Relaxed structures: MoVS4

A uniaxial stress strained MoVS4 along [1-100]. Positive strain is tensile. The atoms and the rest of the lattice relaxed, so that the only stress is the imposed one.

MoVS4 (P-6m2), -1% uniaxial strain along [1-100], spin-polarized, relaxed in PBE+D3(BJ) (VASP):
{"group": "Amm2", "cell": {"a": 11.827, "b": 3.151, "c": 5.39}, "sites": [["Mo", "2a", 0, 0, 0.6665], ["S", "4c", 0.1326, 0, 0.3324], ["S", "4c", 0.3746, 0, 0.6676], ["V", "2b", 0.5, 0, 0.3334]]}

MoVS4 (P-6m2), +1% uniaxial strain along [1-100], spin-polarized, relaxed in PBE+D3(BJ) (VASP):
{"group": "Amm2", "cell": {"a": 11.799, "b": 3.136, "c": 5.499}, "sites": [["Mo", "2a", 0, 0, 0.3332], ["S", "4c", 0.1322, 0, 0.6657], ["S", "4c", 0.3749, 0, 0.3343], ["V", "2b", 0.5, 0, 0.6668]]}

MoVS4 (P-6m2), +2% uniaxial strain along [1-100], spin-polarized, relaxed in PBE+D3(BJ) (VASP):
{"group": "Amm2", "cell": {"a": 11.785, "b": 3.129, "c": 5.554}, "sites": [["Mo", "2a", 0, 0, 0.3329], ["S", "4c", 0.1321, 0, 0.6649], ["S", "4c", 0.375, 0, 0.3352], ["V", "2b", 0.5, 0, 0.6669]]}

MoVS4 (P-6m2), +2% uniaxial strain along [1-100], other dimensions held, spin-polarized, relaxed in PBE+D3(BJ) (VASP):
{"group": "Amm2", "cell": {"a": 11.811, "b": 3.144, "c": 5.554}, "sites": [["Mo", "2a", 0, 0, 0.333], ["S", "4c", 0.1316, 0, 0.6652], ["S", "4c", 0.3754, 0, 0.3349], ["V", "2b", 0.5, 0, 0.6669]]}
